Orthorhombic Y2ScNb from first principles

The starting structure is that of HfZr (P-6m2), with Zr replaced by equal parts of Sc and Nb and Hf replaced by Y in one ordered arrangement.

Method
We optimised the atoms and lattice with plane-wave LDA in VASP, keeping the symmetry. We then ran LAK (VASP) on the result. For comparison we relaxed it with the machine-learned potential PET-OMat-S.

Computing times, on virtual CPUs of a shared server
Method | k-points | One run
LDA (VASP) | 12×8×7 | 1.7 min on 2 CPUs
LAK (VASP) | 12×8×7 | 14 min on 1 CPU
PET-OMat-S | n/a | under 1 s on 1 CPU
One run is the wall time to compute the 4-atom cell from scratch, at fixed geometry with those k-points, plus any analysis of its bands, orbitals and charges, which differs between methods.

A machine-learned potential finds that this structure, once disturbed, distorts and gains at least 48 meV per atom. The density of states is a broadened average over interpolated bands, and can be 20% or more from the value at the Fermi level itself. The Fermi velocity is from interpolated bands, which at times puts it 10 to 20% too low.

Structure
{"space_group": "Pmm2 (No. 25)", "abc_angstrom": [3.211, 5.132, 5.755], "angles": [90, 90, 90], "sites": [["Sc", "1c", 0.5, 0, 0.4787], ["Y", "1d", 0.5, 0.5, 0.1637], ["Y", "1b", 0, 0.5, 0.6828], ["Nb", "1a", 0, 0, 0.0081]]}

Stability
At 0 K, PET-OMat-S finds it unstable, with imaginary vibration in a supercell of 64 atoms (down to 98i cm⁻¹). In LDA it is unstable against its elements.

Properties
Property | LDA | PET-OMat-S | LAK
Formation energy (eV/atom) | 0.259 | 0.257 | n/a
Volume per atom (Å³) | 23.71 | 25.83 | n/a
Bulk modulus (GPa) | n/a | 58 | n/a
Density of states at E_F (states/eV per atom) | 1.20 | n/a | 0.97
Mean Fermi velocity (10⁵ m/s) | 2.4 | n/a | 2.5

It has no band gap in LDA, and the states at the Fermi level are mainly Y d, Nb d and Sc d.